Relaxed structures: ZrTaC2

In ZrTaC2, one Ta atom in 9 (site 2 of 3) was replaced by Sc, Hf or Pb. All runs used one cell of 36 atoms, in which the atoms and the lattice relaxed.

ZrTaC2 (P3m1), relaxed in r2SCAN:
{"group": "P3m1", "cell": {"a": 3.236, "c": 15.877}, "sites": [["C", "1a", 0, 0, 0.2488], ["C", "1a", 0, 0, 0.7573], ["C", "1b", "1/3", "2/3", 0.4068], ["C", "1b", "1/3", "2/3", 0.9145], ["C", "1c", "2/3", "1/3", 0.0907], ["C", "1c", "2/3", "1/3", 0.5818], ["Ta", "1b", "1/3", "2/3", 0.1693], ["Ta", "1c", "2/3", "1/3", 0.3282], ["Ta", "1c", "2/3", "1/3", 0.8357], ["Zr", "1a", 0, 0, 0.0026], ["Zr", "1a", 0, 0, 0.496], ["Zr", "1b", "1/3", "2/3", 0.6683]]}

ZrTaC2 (P3m1), relaxed in HSE06:
{"group": "P3m1", "cell": {"a": 3.225, "c": 15.807}, "sites": [["C", "1a", 0, 0, 0.2488], ["C", "1a", 0, 0, 0.7569], ["C", "1b", "1/3", "2/3", 0.0903], ["C", "1b", "1/3", "2/3", 0.5819], ["C", "1c", "2/3", "1/3", 0.4073], ["C", "1c", "2/3", "1/3", 0.9147], ["Ta", "1b", "1/3", "2/3", 0.3283], ["Ta", "1b", "1/3", "2/3", 0.8356], ["Ta", "1c", "2/3", "1/3", 0.1693], ["Zr", "1a", 0, 0, 0.0027], ["Zr", "1a", 0, 0, 0.4961], ["Zr", "1c", "2/3", "1/3", 0.6681]]}

Sc substituting for Ta (site 2 of 3) in ZrTaC2 (P3m1), 1 in 9, relaxed in r2SCAN:
{"group": "P31m", "cell": {"a": 5.612, "c": 15.924}, "sites": [["C", "1a", 0, 0, 0.0895], ["C", "1a", 0, 0, 0.5828], ["C", "2b", "1/3", "2/3", 0.0903], ["C", "2b", "1/3", "2/3", 0.5827], ["C", "3c", 0, 0.3331, 0.7574], ["C", "3c", 0, 0.3376, 0.2472], ["C", "3c", 0, 0.6578, 0.4083], ["C", "3c", 0, 0.6667, 0.9141], ["Sc", "1a", 0, 0, 0.3288], ["Ta", "1a", 0, 0, 0.8354], ["Ta", "2b", "1/3", "2/3", 0.3298], ["Ta", "2b", "1/3", "2/3", 0.8357], ["Ta", "3c", 0, 0.6691, 0.1681], ["Zr", "3c", 0, 0.3318, 0.4966], ["Zr", "3c", 0, 0.3331, 0.0021], ["Zr", "3c", 0, 0.6662, 0.6683]]}

Sc substituting for Ta (site 2 of 3) in ZrTaC2 (P3m1), 1 in 9, relaxed in PBEsol:
{"group": "P31m", "cell": {"a": 5.572, "c": 15.81}, "sites": [["C", "1a", 0, 0, 0.0893], ["C", "1a", 0, 0, 0.5828], ["C", "2b", "1/3", "2/3", 0.0901], ["C", "2b", "1/3", "2/3", 0.5826], ["C", "3c", 0, 0.3331, 0.757], ["C", "3c", 0, 0.3369, 0.2475], ["C", "3c", 0, 0.659, 0.4086], ["C", "3c", 0, 0.6667, 0.9142], ["Sc", "1a", 0, 0, 0.3289], ["Ta", "1a", 0, 0, 0.8356], ["Ta", "2b", "1/3", "2/3", 0.3296], ["Ta", "2b", "1/3", "2/3", 0.8358], ["Ta", "3c", 0, 0.6692, 0.168], ["Zr", "3c", 0, 0.3318, 0.4965], ["Zr", "3c", 0, 0.3332, 0.0021], ["Zr", "3c", 0, 0.6663, 0.6685]]}

Sc substituting for Ta (site 2 of 3) in ZrTaC2 (P3m1), 1 in 9, relaxed in HSE06:
{"group": "P31m", "cell": {"a": 5.591, "c": 15.862}, "sites": [["C", "1a", 0, 0, 0.0891], ["C", "1a", 0, 0, 0.5828], ["C", "2b", "1/3", "2/3", 0.0899], ["C", "2b", "1/3", "2/3", 0.5827], ["C", "3c", 0, 0.333, 0.7571], ["C", "3c", 0, 0.3372, 0.2472], ["C", "3c", 0, 0.6581, 0.4087], ["C", "3c", 0, 0.6667, 0.9143], ["Sc", "1a", 0, 0, 0.3292], ["Ta", "1a", 0, 0, 0.8351], ["Ta", "2b", "1/3", "2/3", 0.3302], ["Ta", "2b", "1/3", "2/3", 0.8354], ["Ta", "3c", 0, 0.6692, 0.1681], ["Zr", "3c", 0, 0.3318, 0.4969], ["Zr", "3c", 0, 0.3331, 0.0019], ["Zr", "3c", 0, 0.6662, 0.6682]]}

Hf substituting for Ta (site 2 of 3) in ZrTaC2 (P3m1), 1 in 9, relaxed in r2SCAN:
{"group": "P31m", "cell": {"a": 5.616, "c": 15.92}, "sites": [["C", "1a", 0, 0, 0.0895], ["C", "1a", 0, 0, 0.583], ["C", "2b", "1/3", "2/3", 0.0902], ["C", "2b", "1/3", "2/3", 0.5826], ["C", "3c", 0, 0.3332, 0.7575], ["C", "3c", 0, 0.3364, 0.2474], ["C", "3c", 0, 0.6611, 0.4081], ["C", "3c", 0, 0.6667, 0.9141], ["Hf", "1a", 0, 0, 0.3287], ["Ta", "1a", 0, 0, 0.8356], ["Ta", "2b", "1/3", "2/3", 0.329], ["Ta", "2b", "1/3", "2/3", 0.8357], ["Ta", "3c", 0, 0.6675, 0.1678], ["Zr", "3c", 0, 0.3328, 0.4971], ["Zr", "3c", 0, 0.3331, 0.0021], ["Zr", "3c", 0, 0.6665, 0.6686]]}

Hf substituting for Ta (site 2 of 3) in ZrTaC2 (P3m1), 1 in 9, relaxed in PBEsol:
{"group": "P31m", "cell": {"a": 5.577, "c": 15.809}, "sites": [["C", "1a", 0, 0, 0.0892], ["C", "1a", 0, 0, 0.5831], ["C", "2b", "1/3", "2/3", 0.0898], ["C", "2b", "1/3", "2/3", 0.5827], ["C", "3c", 0, 0.3332, 0.7572], ["C", "3c", 0, 0.3364, 0.2475], ["C", "3c", 0, 0.6613, 0.4086], ["C", "3c", 0, 0.6667, 0.9142], ["Hf", "1a", 0, 0, 0.3288], ["Ta", "1a", 0, 0, 0.8356], ["Ta", "2b", "1/3", "2/3", 0.329], ["Ta", "2b", "1/3", "2/3", 0.8357], ["Ta", "3c", 0, 0.6675, 0.1676], ["Zr", "3c", 0, 0.3327, 0.4971], ["Zr", "3c", 0, 0.3332, 0.002], ["Zr", "3c", 0, 0.6665, 0.6688]]}

Hf substituting for Ta (site 2 of 3) in ZrTaC2 (P3m1), 1 in 9, relaxed in HSE06:
{"group": "P31m", "cell": {"a": 5.596, "c": 15.855}, "sites": [["C", "1a", 0, 0, 0.089], ["C", "1a", 0, 0, 0.5831], ["C", "2b", "1/3", "2/3", 0.0898], ["C", "2b", "1/3", "2/3", 0.5827], ["C", "3c", 0, 0.3331, 0.7572], ["C", "3c", 0, 0.3366, 0.2473], ["C", "3c", 0, 0.6608, 0.4086], ["C", "3c", 0, 0.6666, 0.9143], ["Hf", "1a", 0, 0, 0.329], ["Ta", "1a", 0, 0, 0.8354], ["Ta", "2b", "1/3", "2/3", 0.3291], ["Ta", "2b", "1/3", "2/3", 0.8356], ["Ta", "3c", 0, 0.6679, 0.1677], ["Zr", "3c", 0, 0.3327, 0.4973], ["Zr", "3c", 0, 0.333, 0.002], ["Zr", "3c", 0, 0.6665, 0.6685]]}

Pb substituting for Ta (site 2 of 3) in ZrTaC2 (P3m1), 1 in 9, relaxed in r2SCAN:
{"group": "P31m", "cell": {"a": 5.647, "c": 16.0}, "sites": [["C", "1a", 0, 0, 0.0878], ["C", "1a", 0, 0, 0.5836], ["C", "2b", "1/3", "2/3", 0.0881], ["C", "2b", "1/3", "2/3", 0.5841], ["C", "3c", 0, 0.3331, 0.7581], ["C", "3c", 0, 0.3431, 0.2437], ["C", "3c", 0, 0.6406, 0.4104], ["C", "3c", 0, 0.667, 0.9131], ["Pb", "1a", 0, 0, 0.3376], ["Ta", "1a", 0, 0, 0.8354], ["Ta", "2b", "1/3", "2/3", 0.3284], ["Ta", "2b", "1/3", "2/3", 0.8354], ["Ta", "3c", 0, 0.6702, 0.1641], ["Zr", "3c", 0, 0.3331, 0.5008], ["Zr", "3c", 0, 0.3335, 0.0006], ["Zr", "3c", 0, 0.6662, 0.6704]]}

Pb substituting for Ta (site 2 of 3) in ZrTaC2 (P3m1), 1 in 9, relaxed in PBEsol:
{"group": "P31m", "cell": {"a": 5.607, "c": 15.883}, "sites": [["C", "1a", 0, 0, 0.0872], ["C", "1a", 0, 0, 0.5839], ["C", "2b", "1/3", "2/3", 0.0878], ["C", "2b", "1/3", "2/3", 0.5842], ["C", "3c", 0, 0.3332, 0.7577], ["C", "3c", 0, 0.3421, 0.2439], ["C", "3c", 0, 0.6416, 0.4111], ["C", "3c", 0, 0.667, 0.9132], ["Pb", "1a", 0, 0, 0.338], ["Ta", "1a", 0, 0, 0.8355], ["Ta", "2b", "1/3", "2/3", 0.3279], ["Ta", "2b", "1/3", "2/3", 0.8355], ["Ta", "3c", 0, 0.6705, 0.1639], ["Zr", "3c", 0, 0.3328, 0.5007], ["Zr", "3c", 0, 0.3334, 0.0005], ["Zr", "3c", 0, 0.6662, 0.6706]]}

Pb substituting for Ta (site 2 of 3) in ZrTaC2 (P3m1), 1 in 9, relaxed in HSE06:
{"group": "P31m", "cell": {"a": 5.621, "c": 15.92}, "sites": [["C", "1a", 0, 0, 0.0872], ["C", "1a", 0, 0, 0.5834], ["C", "2b", "1/3", "2/3", 0.0881], ["C", "2b", "1/3", "2/3", 0.5838], ["C", "3c", 0, 0.333, 0.7577], ["C", "3c", 0, 0.3406, 0.2444], ["C", "3c", 0, 0.6441, 0.4105], ["C", "3c", 0, 0.6669, 0.9135], ["Pb", "1a", 0, 0, 0.3387], ["Ta", "1a", 0, 0, 0.8351], ["Ta", "2b", "1/3", "2/3", 0.3274], ["Ta", "2b", "1/3", "2/3", 0.8352], ["Ta", "3c", 0, 0.6718, 0.1648], ["Zr", "3c", 0, 0.3328, 0.0009], ["Zr", "3c", 0, 0.3335, 0.5004], ["Zr", "3c", 0, 0.6664, 0.67]]}
